Relaxed structures: CaLa2Se3

In CaLa2Se3, every Ca atom was replaced by Na or Pb. Each began in the structure of CaLa2Se3, and the atoms and the lattice relaxed within its symmetry.

CaLa2Se3 (P-3m1), relaxed in PBEsol (VASP):
{"group": "P-3m1", "cell": {"a": 4.214, "c": 10.399}, "sites": [["Ca", "1a", 0, 0, 0], ["La", "2d", "1/3", "2/3", 0.337], ["Se", "1b", 0, 0, 0.5], ["Se", "2d", "1/3", "2/3", 0.8412]]}

CaLa2Se3 (P-3m1), relaxed in vdW-DF3-opt2 (Quantum ESPRESSO):
{"group": "P-3m1", "cell": {"a": 4.241, "c": 10.472}, "sites": [["Ca", "1a", 0, 0, 0], ["La", "2d", "1/3", "2/3", 0.337], ["Se", "1b", 0, 0, 0.5], ["Se", "2d", "1/3", "2/3", 0.8426]]}

CaLa2Se3 (P-3m1), relaxed in BLYP (SIESTA):
{"group": "P-3m1", "cell": {"a": 4.366, "c": 10.771}, "sites": [["Ca", "1a", 0, 0, 0], ["La", "2d", "1/3", "2/3", 0.338], ["Se", "1b", 0, 0, 0.5], ["Se", "2d", "1/3", "2/3", 0.843]]}

NaLa2Se3 (P-3m1), relaxed in r2SCAN (VASP):
{"group": "P-3m1", "cell": {"a": 4.32, "c": 10.534}, "sites": [["La", "2d", "1/3", "2/3", 0.3285], ["Na", "1a", 0, 0, 0], ["Se", "1b", 0, 0, 0.5], ["Se", "2d", "1/3", "2/3", 0.8302]]}

NaLa2Se3 (P-3m1), relaxed in PBEsol (VASP):
{"group": "P-3m1", "cell": {"a": 4.267, "c": 10.436}, "sites": [["La", "2d", "1/3", "2/3", 0.3298], ["Na", "1a", 0, 0, 0], ["Se", "1b", 0, 0, 0.5], ["Se", "2d", "1/3", "2/3", 0.8291]]}

NaLa2Se3 (P-3m1), relaxed in vdW-DF3-opt2 (Quantum ESPRESSO):
{"group": "P-3m1", "cell": {"a": 4.295, "c": 10.479}, "sites": [["La", "2d", "1/3", "2/3", 0.3288], ["Na", "1a", 0, 0, 0], ["Se", "1b", 0, 0, 0.5], ["Se", "2d", "1/3", "2/3", 0.8313]]}

NaLa2Se3 (P-3m1), relaxed in BLYP (SIESTA):
{"group": "P-3m1", "cell": {"a": 4.424, "c": 10.83}, "sites": [["La", "2d", "1/3", "2/3", 0.329], ["Na", "1a", 0, 0, 0], ["Se", "1b", 0, 0, 0.5], ["Se", "2d", "1/3", "2/3", 0.8269]]}

PbLa2Se3 (P-3m1), relaxed in PBEsol (VASP):
{"group": "P-3m1", "cell": {"a": 4.264, "c": 10.64}, "sites": [["La", "2d", "1/3", "2/3", 0.3456], ["Pb", "1a", 0, 0, 0], ["Se", "1b", 0, 0, 0.5], ["Se", "2d", "1/3", "2/3", 0.8301]]}

PbLa2Se3 (P-3m1), relaxed in vdW-DF3-opt2 (Quantum ESPRESSO):
{"group": "P-3m1", "cell": {"a": 4.305, "c": 10.703}, "sites": [["La", "2d", "1/3", "2/3", 0.3458], ["Pb", "1a", 0, 0, 0], ["Se", "1b", 0, 0, 0.5], ["Se", "2d", "1/3", "2/3", 0.83]]}

PbLa2Se3 (P-3m1), relaxed in BLYP (SIESTA):
{"group": "P-3m1", "cell": {"a": 4.461, "c": 10.985}, "sites": [["La", "2d", "1/3", "2/3", 0.346], ["Pb", "1a", 0, 0, 0], ["Se", "1b", 0, 0, 0.5], ["Se", "2d", "1/3", "2/3", 0.8281]]}
